Relaxed structures: CaAg6Al6

One point defect at a time was put into CaAg6Al6: Al vacancy (site 2 of 2); Ca-on-Ag antisite (site 1 of 3); Ag vacancy (site 2 of 3). The perfect cell has 26 atoms. Its lattice was held, and the atoms relaxed.

CaAg6Al6 (C2/m), relaxed in r2SCAN:
{"group": "C2/m", "cell": {"a": 10.809, "b": 9.054, "c": 5.369, "beta": 119.78}, "sites": [["Ag", "4g", 0, 0.3385, 0], ["Ag", "4i", 0.1541, 0.5, 0.654], ["Ag", "4i", 0.1936, 0, 0.6933], ["Al", "4e", 0.25, 0.25, 0], ["Al", "4f", 0.25, 0.25, 0.5], ["Al", "4h", 0, 0.2329, 0.5], ["Ca", "2a", 0, 0, 0]]}

CaAg6Al6 (C2/m), relaxed in PBEsol:
{"group": "C2/m", "cell": {"a": 10.757, "b": 8.989, "c": 5.325, "beta": 119.67}, "sites": [["Ag", "4g", 0, 0.3399, 0], ["Ag", "4i", 0.153, 0.5, 0.6529], ["Ag", "4i", 0.1978, 0, 0.6976], ["Al", "4e", 0.25, 0.25, 0], ["Al", "4f", 0.25, 0.25, 0.5], ["Al", "4h", 0, 0.2297, 0.5], ["Ca", "2a", 0, 0, 0]]}

A neutral Al vacancy (site 2 of 2) in CaAg6Al6 (C2/m), 26-atom cell, relaxed in r2SCAN:
25
Lattice="2.6846 4.5268 -4.6906 -2.6846 4.5268 4.6906 8.0538 -4.5268 4.6906" pbc="T T T"
Al 4.027 2.263 -2.345
Ag 2.655 4.516 -1.425
Ca 5.355 0.044 0.031
Al 8.062 2.113 0.007
Ag 0.006 3.058 -0.007
Ag 5.34 3.102 -0.01
Ag 0.03 5.952 0.01
Al 2.586 2.095 0.089
Ag 2.714 4.538 1.425
Ag 8.081 0 1.823
Ag 2.641 0.046 1.88
Al 6.712 -2.263 2.345
Al 4.021 -2.242 2.33
Al -1.217 2.233 2.302
Al 6.712 2.263 2.345
Al 3.902 2.294 2.388
Al -1.337 6.768 2.361
Ag 0.043 4.481 2.811
Ag 5.342 4.527 2.867
Ag 5.347 0.009 3.248
Al 0.099 2.432 4.602
Ag 2.678 1.469 4.697
Al 5.361 2.414 4.684
Ca 8.068 4.483 4.66
Ag 5.391 -0.009 6.134

A neutral Al vacancy (site 2 of 2) in CaAg6Al6 (C2/m), 26-atom cell, relaxed in PBEsol:
25
Lattice="2.6625 4.4945 -4.6734 -2.6625 4.4945 4.6734 7.9874 -4.4945 4.6734" pbc="T T T"
Al 3.994 2.247 -2.337
Ag 2.637 4.472 -1.411
Ca 5.308 0.046 0.038
Al 7.983 2.077 0.006
Ag 5.268 3.085 0.003
Ag 0.057 5.904 -0.003
Al 2.532 2.063 0.107
Ag 2.688 4.517 1.411
Ag 2.605 0.05 1.912
Ag 8.018 0 1.851
Al 3.983 -2.211 2.326
Al 6.656 -2.247 2.337
Al -1.166 2.203 2.265
Al 6.656 2.247 2.337
Al -1.321 6.706 2.347
Al 3.828 2.292 2.408
Ag 0.057 4.445 2.762
Ag 5.295 4.494 2.822
Ag 5.307 0.016 3.244
Ag 7.978 -1.444 4.646
Al 0.13 2.432 4.566
Ca 8.004 4.448 4.636
Ag 2.672 1.444 4.701
Al 5.329 2.418 4.668
Ag 5.343 -0.016 6.103

A neutral Ca-on-Ag antisite (site 1 of 3) in CaAg6Al6 (C2/m), 26-atom cell, relaxed in r2SCAN:
26
Lattice="2.6846 4.5268 -4.6906 -2.6846 4.5268 4.6906 8.0538 -4.5268 4.6906" pbc="T T T"
Al 1.342 6.704 -2.345
Ag 2.816 4.44 -1.486
Ca 0 0.391 0
Al 2.705 2.119 0.002
Al 8.033 2.119 -0.002
Ag 5.369 2.979 0
Ca 0 3.957 0
Ag 0 6.7 0
Al 2.703 6.779 0.017
Ag 2.819 4.433 1.473
Ag 8.073 -0.087 1.579
Ag 2.675 -0.08 1.716
Al 6.689 2.104 2.345
Al 1.365 6.631 2.346
Al -1.342 6.704 2.345
Al 4.018 6.703 2.34
Al 1.354 2.232 2.355
Al 4.036 2.177 2.351
Ag 5.378 4.447 2.975
Ag -0.019 4.44 3.111
Ag 5.235 -0.094 3.218
Ag 2.685 1.373 4.691
Al 5.351 2.252 4.674
Ca 2.685 4.44 4.691
Ag 5.238 -0.087 6.176
Al 4.015 2.232 7.026

A neutral Ca-on-Ag antisite (site 1 of 3) in CaAg6Al6 (C2/m), 26-atom cell, relaxed in PBEsol:
26
Lattice="2.6625 4.4945 -4.6734 -2.6625 4.4945 4.6734 7.9874 -4.4945 4.6734" pbc="T T T"
Al 1.333 6.656 -2.339
Ag 2.796 4.408 -1.477
Ca 0 0.394 0
Al 2.686 2.097 0.002
Al 7.964 2.097 -0.002
Ag 5.325 2.971 0
Ca 0 3.921 0
Ag 0 6.65 0
Ag 2.806 4.402 1.456
Ag 8.013 -0.086 1.58
Ag 2.65 -0.08 1.719
Al 6.631 2.083 2.335
Al 1.344 2.222 2.345
Al 4.002 2.161 2.342
Al 1.356 6.577 2.338
Al -1.333 6.656 2.339
Al 3.986 6.656 2.332
Ag 5.337 4.415 2.954
Ag -0.025 4.409 3.093
Ag 5.182 -0.093 3.218
Ag 2.662 1.35 4.673
Al 0.025 2.245 4.69
Al 5.3 2.245 4.657
Ca 2.662 4.408 4.673
Ag 5.191 -0.086 6.15
Al 3.981 2.222 7.002

A neutral Ag vacancy (site 2 of 3) in CaAg6Al6 (C2/m), 26-atom cell, relaxed in r2SCAN:
25
Lattice="2.6846 4.5268 -4.6906 -2.6846 4.5268 4.6906 8.0538 -4.5268 4.6906" pbc="T T T"
Ca 2.683 4.527 -4.65
Al 1.356 2.334 -2.313
Al 4.014 2.322 -2.337
Al 1.356 6.719 -2.313
Al 2.686 2.078 -0.006
Al 8.053 2.118 0.008
Ag 0.026 3.074 0.016
Ag 5.352 3.078 -0.026
Ag 0.026 5.98 0.016
Ag 2.635 4.527 1.44
Ag 2.704 0 1.813
Ag 8.032 0 1.792
Al 4.022 2.28 2.322
Al 4.022 6.774 2.322
Al 6.719 -2.268 2.354
Al 1.33 2.205 2.354
Al 6.719 2.268 2.354
Ag -0.008 4.527 2.807
Ag 5.373 4.527 2.884
Ag 5.356 0 3.24
Ag 2.667 1.448 4.665
Al 0.001 2.448 4.685
Al 5.368 2.409 4.698
Ca 2.683 4.527 4.68
Ag 5.417 0 6.155

A neutral Ag vacancy (site 2 of 3) in CaAg6Al6 (C2/m), 26-atom cell, relaxed in PBEsol:
25
Lattice="2.6625 4.4945 -4.6734 -2.6625 4.4945 4.6734 7.9874 -4.4945 4.6734" pbc="T T T"
Ca 2.661 4.494 -4.638
Al 1.347 2.324 -2.302
Al 3.98 2.311 -2.325
Al 1.347 6.665 -2.302
Al 2.664 2.046 -0.004
Al 7.985 2.082 0.009
Ag 0.021 3.061 0.017
Ag 5.312 3.066 -0.021
Ag 0.021 5.928 0.017
Ag 2.617 4.494 1.409
Ag 2.688 0 1.836
Ag 7.959 0 1.818
Al 6.665 -2.253 2.348
Al 1.318 2.184 2.349
Al 3.987 2.266 2.317
Al 6.665 2.253 2.348
Al 3.987 6.723 2.317
Ag -0.006 4.494 2.763
Ag 5.328 4.494 2.838
Ag 5.311 0 3.237
Ag 2.649 1.428 4.652
Al 0.002 2.449 4.67
Al 5.323 2.413 4.682
Ca 2.661 4.494 4.659
Ag 5.371 0 6.124
